Relaxed structures: CsKSeF6

One point defect at a time was put into CsKSeF6: Se interstitial; Cs interstitial; Li interstitial. The perfect cell has 27 atoms. Its lattice was held, and the atoms relaxed.

CsKSeF6 (P312), relaxed in PBEsol (Quantum ESPRESSO):
{"group": "P312", "cell": {"a": 6.291, "c": 5.845}, "sites": [["Cs", "1a", 0, 0, 0], ["F", "6l", 0.4133, 0.0766, 0.6899], ["K", "1d", "1/3", "2/3", 0.5], ["Se", "1f", "2/3", "1/3", 0.5]]}

CsKSeF6 (P312), relaxed in AM05 (SIESTA):
{"group": "P312", "cell": {"a": 6.333, "c": 5.901}, "sites": [["Cs", "1a", 0, 0, 0], ["F", "6l", 0.4118, 0.0732, 0.6928], ["K", "1d", "1/3", "2/3", 0.5], ["Se", "1f", "2/3", "1/3", 0.5]]}

A neutral Se interstitial in CsKSeF6 (P312), 27-atom cell, spin-polarized, relaxed in r2SCAN (VASP):
{"group": "R32", "cell": {"a": 10.953, "c": 17.435}, "sites": [["Cs", "9e", 0, 0.6544, 0.5], ["F", "18f", 0.0552, 0.2293, 0.9296], ["F", "18f", 0.0729, 0.4891, 0.9275], ["F", "18f", 0.0783, 0.521, 0.2891], ["K", "3a", 0, 0, 0], ["K", "6c", 0, 0, 0.3104], ["Se", "3b", 0, 0, 0.5], ["Se", "9d", 0, 0.3276, 0]]}

A neutral Se interstitial in CsKSeF6 (P312), 27-atom cell, spin-polarized, relaxed in PBEsol (Quantum ESPRESSO):
{"group": "R32", "cell": {"a": 10.897, "c": 17.536}, "sites": [["Cs", "9e", 0, 0.6608, 0.5], ["F", "18f", 0.0716, 0.2373, 0.9323], ["F", "18f", 0.0772, 0.4939, 0.9325], ["F", "18f", 0.0823, 0.513, 0.2793], ["K", "3a", 0, 0, 0], ["K", "6c", 0, 0, 0.3169], ["Se", "3b", 0, 0, 0.5], ["Se", "9d", 0, 0.3288, 0]]}

A neutral Se interstitial in CsKSeF6 (P312), 27-atom cell, spin-polarized, relaxed in AM05 (SIESTA):
{"group": "R32", "cell": {"a": 10.969, "c": 17.704}, "sites": [["Cs", "9d", 0, 0.6572, 0], ["F", "18f", 0.067, 0.2327, 0.4299], ["F", "18f", 0.0772, 0.4937, 0.4308], ["F", "18f", 0.0832, 0.5181, 0.7813], ["K", "3b", 0, 0, 0.5], ["K", "6c", 0, 0, 0.1839], ["Se", "3a", 0, 0, 0], ["Se", "9e", 0, 0.3281, 0.5]]}

A neutral Cs interstitial in CsKSeF6 (P312), 27-atom cell, spin-polarized, relaxed in r2SCAN (VASP) (doubtful):
{"group": "R32", "cell": {"a": 10.953, "c": 17.435}, "sites": [["Cs", "3b", 0, 0, 0.5], ["Cs", "9e", 0, 0.6479, 0.5], ["F", "18f", 0.0562, 0.2312, 0.9287], ["F", "18f", 0.0655, 0.4868, 0.9282], ["F", "18f", 0.1011, 0.2267, 0.6176], ["K", "3a", 0, 0, 0], ["K", "6c", 0, 0, 0.2945], ["Se", "9d", 0, 0.3314, 0]]}

A neutral Cs interstitial in CsKSeF6 (P312), 27-atom cell, spin-polarized, relaxed in PBEsol (Quantum ESPRESSO):
{"group": "R32", "cell": {"a": 10.897, "c": 17.536}, "sites": [["Cs", "3b", 0, 0, 0.5], ["Cs", "9e", 0, 0.6506, 0.5], ["F", "18f", 0.0655, 0.2371, 0.9315], ["F", "18f", 0.071, 0.4926, 0.9299], ["F", "18f", 0.0951, 0.2267, 0.6118], ["K", "3a", 0, 0, 0], ["K", "6c", 0, 0, 0.3008], ["Se", "9d", 0, 0.3333, 0]]}

A neutral Cs interstitial in CsKSeF6 (P312), 27-atom cell, spin-polarized, relaxed in AM05 (SIESTA):
{"group": "R32", "cell": {"a": 10.969, "c": 17.704}, "sites": [["Cs", "3a", 0, 0, 0], ["Cs", "9d", 0, 0.6479, 0], ["F", "18f", 0.0611, 0.2326, 0.4293], ["F", "18f", 0.071, 0.4924, 0.4277], ["F", "18f", 0.0973, 0.2262, 0.1128], ["K", "3b", 0, 0, 0.5], ["K", "6c", 0, 0, 0.1998], ["Se", "9e", 0, 0.3328, 0.5]]}

A neutral Li interstitial in CsKSeF6 (P312), 27-atom cell, spin-polarized, relaxed in r2SCAN (VASP):
{"group": "R32", "cell": {"a": 10.953, "c": 17.435}, "sites": [["Cs", "9e", 0, 0.6775, 0.5], ["F", "18f", 0.048, 0.1963, 0.5898], ["F", "18f", 0.0743, 0.4976, 0.6062], ["F", "18f", 0.0826, 0.5062, 0.9365], ["K", "3a", 0, 0, 0], ["K", "6c", 0, 0, 0.3133], ["Li", "3b", 0, 0, 0.5], ["Se", "9d", 0, 0.3444, 0]]}

A neutral Li interstitial in CsKSeF6 (P312), 27-atom cell, spin-polarized, relaxed in PBEsol (Quantum ESPRESSO):
{"group": "R32", "cell": {"a": 10.897, "c": 17.536}, "sites": [["Cs", "9e", 0, 0.6751, 0.5], ["F", "18f", 0.0529, 0.2015, 0.591], ["F", "18f", 0.0748, 0.4966, 0.6067], ["F", "18f", 0.0836, 0.5086, 0.9357], ["K", "3a", 0, 0, 0], ["K", "6c", 0, 0, 0.315], ["Li", "3b", 0, 0, 0.5], ["Se", "9d", 0, 0.3449, 0]]}

A neutral Li interstitial in CsKSeF6 (P312), 27-atom cell, spin-polarized, relaxed in AM05 (SIESTA):
{"group": "R32", "cell": {"a": 10.969, "c": 17.704}, "sites": [["Cs", "9d", 0, 0.6723, 0], ["F", "18f", 0.0535, 0.2015, 0.0902], ["F", "18f", 0.0781, 0.4982, 0.1058], ["F", "18f", 0.0858, 0.5102, 0.4339], ["K", "3b", 0, 0, 0.5], ["K", "6c", 0, 0, 0.1836], ["Li", "3a", 0, 0, 0], ["Se", "9e", 0, 0.3444, 0.5]]}
